Relaxed structures: Cd2SSe

Hydrostatic pressure was applied to Cd2SSe. The atoms and the lattice relaxed at each pressure.

Cd2SSe (P3m1), at 0.5 GPa, relaxed in PBEsol (VASP):
{"group": "P3m1", "cell": {"a": 4.203, "c": 6.864}, "sites": [["Cd", "1a", 0, 0, 0.5109], ["Cd", "1c", "2/3", "1/3", 0.9886], ["S", "1a", 0, 0, 0.878], ["Se", "1c", "2/3", "1/3", 0.3724]]}

Cd2SSe (P3m1), at 1 GPa, relaxed in PBEsol (VASP):
{"group": "P3m1", "cell": {"a": 4.191, "c": 6.846}, "sites": [["Cd", "1a", 0, 0, 0.511], ["Cd", "1c", "2/3", "1/3", 0.9886], ["S", "1a", 0, 0, 0.8781], ["Se", "1c", "2/3", "1/3", 0.3723]]}

Cd2SSe (P3m1), at 1.5 GPa, relaxed in PBEsol (VASP):
{"group": "P3m1", "cell": {"a": 4.18, "c": 6.829}, "sites": [["Cd", "1a", 0, 0, 0.5111], ["Cd", "1c", "2/3", "1/3", 0.9885], ["S", "1a", 0, 0, 0.8782], ["Se", "1c", "2/3", "1/3", 0.3721]]}

Cd2SSe (P3m1), at 2 GPa, relaxed in PBEsol (VASP):
{"group": "P3m1", "cell": {"a": 4.169, "c": 6.812}, "sites": [["Cd", "1a", 0, 0, 0.5113], ["Cd", "1c", "2/3", "1/3", 0.9884], ["S", "1a", 0, 0, 0.8783], ["Se", "1c", "2/3", "1/3", 0.372]]}
